Crystal record: ZrNiAuAl (P-3m1)

The starting structure is a calculated one from the Open Quantum Materials Database.

Structure relaxed by r2SCAN in our DFT code. Also run on that structure: the hybrid HSE06 (our DFT code). Relaxed separately: PBEsol (our DFT code) and the machine-learned potential SevenNet-0.

Computing times, on virtual CPUs of a shared AMD EPYC server
Method | k-points | One run
r2SCAN (our DFT code) | 10×10×5 | 53 s on 1 CPU
r2SCAN (VASP) | 10×10×5 | not given
PBEsol (our DFT code) | 10×10×5 | 36 s on 1 CPU
r2SCAN+rVV10 (our DFT code) | 10×10×5 | 50 s on 2 CPUs
HSE06 (our DFT code) | 10×10×5 | 49 s on 8 CPUs
SevenNet-0 | n/a | under 1 s on 1 CPU
One run is the wall time to compute the 8-atom cell from scratch, at fixed geometry with those k-points, plus any analysis of its bands, orbitals and charges, which differs between methods.

The properties listed below are for a state with no moment on Ni. HSE06 tends to make a metal's bands too wide and its moments too large, so a GGA is often nearer to measurement. The density of states is a broadened average over interpolated bands, and can be 20% or more from the value at the Fermi level itself.

data_ZrNiAuAl
_symmetry_space_group_name_H-M 'P-3m1'
_symmetry_Int_Tables_number 164
_cell_length_a 4.262
_cell_length_b 4.262
_cell_length_c 8.388
_cell_angle_alpha 90
_cell_angle_beta 90
_cell_angle_gamma 120
loop_
_atom_site_label
_atom_site_fract_x
_atom_site_fract_y
_atom_site_fract_z
Al1 0 0 0
Al2 0 0 0.5
Ni1 0.6667 0.3333 0.0759
Zr1 0.3333 0.6667 0.226
Au1 0.6667 0.3333 0.4011

Property | r2SCAN | HSE06 | PBEsol | SevenNet-0
Formation energy (eV/atom) | −0.642 | n/a | −0.639 | −0.598
Volume per atom (Å³) | 16.50 | n/a | 16.22 | 16.96
Bulk modulus (GPa) | n/a | n/a | 157 | 135
Density of states at E_F (states/eV per atom) | 0.46 | 0.38 | 0.50 | n/a
Shear modulus (GPa) | n/a | n/a | 69 | 28
Debye temperature from elasticity (K) | n/a | n/a | 354 | 229
Highest phonon at Γ (cm⁻¹) | n/a | n/a | 326 | 283

It has no band gap in r2SCAN, and the states at the Fermi level are mainly Zr d and Ni d. It has none in HSE06 either.

At 0 K, PBEsol finds no imaginary vibration at the zone centre.